Relaxed structures: Ru

The outermost plane of Ru on both faces of a (0001) film of Ru was replaced by Mo, Ir or Pt. The film has 5 atoms in its cell. They relaxed, at the in-plane lattice that an earlier step gave it.

A (0001) film of Ru, about 11 Å thick, relaxed in PBE (GPAW):
5
Lattice="2.7194 0 0 -1.3597 2.3551 0 0 0 21.5742" pbc="T T F"
Ru 0 1.57 6.564
Ru 1.36 0.785 8.632
Ru 0 1.57 10.787
Ru 1.36 0.785 12.942
Ru 0 1.57 15.01

A (0001) film of Ru, about 11 Å thick, relaxed in BLYP (VASP):
5
Lattice="2.7194 0 0 -1.3597 2.3551 0 0 0 21.5742" pbc="T T F"
Ru 0 1.57 6.465
Ru 1.36 0.785 8.582
Ru 0 1.57 10.787
Ru 1.36 0.785 12.992
Ru 0 1.57 15.109

A (0001) film of Ru, about 11 Å thick, relaxed in r2SCAN+rVV10 (VASP):
5
Lattice="2.7194 0 0 -1.3597 2.3551 0 0 0 21.5742" pbc="T T F"
Ru 0 1.57 6.618
Ru 1.36 0.785 8.658
Ru 0 1.57 10.787
Ru 1.36 0.785 12.916
Ru 0 1.57 14.956

A (0001) film of Ru, about 11 Å thick, with Mo for the outermost Ru, relaxed in PBE (GPAW):
5
Lattice="2.7194 0 0 -1.3597 2.3551 0 0 0 21.4457" pbc="T T F"
Mo 0 1.57 6.398
Ru 1.36 0.785 8.545
Ru 0 1.57 10.723
Ru 1.36 0.785 12.9
Mo 0 1.57 15.048

A (0001) film of Ru, about 11 Å thick, with Mo for the outermost Ru, relaxed in BLYP (VASP):
5
Lattice="2.7194 0 0 -1.3597 2.3551 0 0 0 21.4457" pbc="T T F"
Mo 0 1.57 6.288
Ru 1.36 0.785 8.493
Ru 0 1.57 10.723
Ru 1.36 0.785 12.953
Mo 0 1.57 15.157

A (0001) film of Ru, about 11 Å thick, with Ir for the outermost Ru, relaxed in PBE (GPAW):
5
Lattice="2.7194 0 0 -1.3597 2.3551 0 0 0 21.4457" pbc="T T F"
Ir 0 1.57 6.444
Ru 1.36 0.785 8.598
Ru 0 1.57 10.723
Ru 1.36 0.785 12.848
Ir 0 1.57 15.002

A (0001) film of Ru, about 11 Å thick, with Ir for the outermost Ru, relaxed in BLYP (VASP):
5
Lattice="2.7194 0 0 -1.3597 2.3551 0 0 0 21.4457" pbc="T T F"
Ir 0 1.57 6.331
Ru 1.36 0.785 8.555
Ru 0 1.57 10.723
Ru 1.36 0.785 12.89
Ir 0 1.57 15.115

A (0001) film of Ru, about 11 Å thick, with Pt for the outermost Ru, relaxed in PBE (GPAW):
5
Lattice="2.7194 0 0 -1.3597 2.3551 0 0 0 21.4457" pbc="T T F"
Pt 0 1.57 6.352
Ru 1.36 0.785 8.644
Ru 0 1.57 10.723
Ru 1.36 0.785 12.802
Pt 0 1.57 15.094

A (0001) film of Ru, about 11 Å thick, with Pt for the outermost Ru, relaxed in BLYP (VASP):
5
Lattice="2.7194 0 0 -1.3597 2.3551 0 0 0 21.4457" pbc="T T F"
Pt 0 1.57 6.222
Ru 1.36 0.785 8.605
Ru 0 1.57 10.723
Ru 1.36 0.785 12.841
Pt 0 1.57 15.224

A (0001) film of Ru, about 11 Å thick, with Pt for the outermost Ru, relaxed in r2SCAN+rVV10 (VASP):
5
Lattice="2.7194 0 0 -1.3597 2.3551 0 0 0 21.4457" pbc="T T F"
Pt 0 1.57 6.406
Ru 1.36 0.785 8.67
Ru 0 1.57 10.723
Ru 1.36 0.785 12.776
Pt 0 1.57 15.04
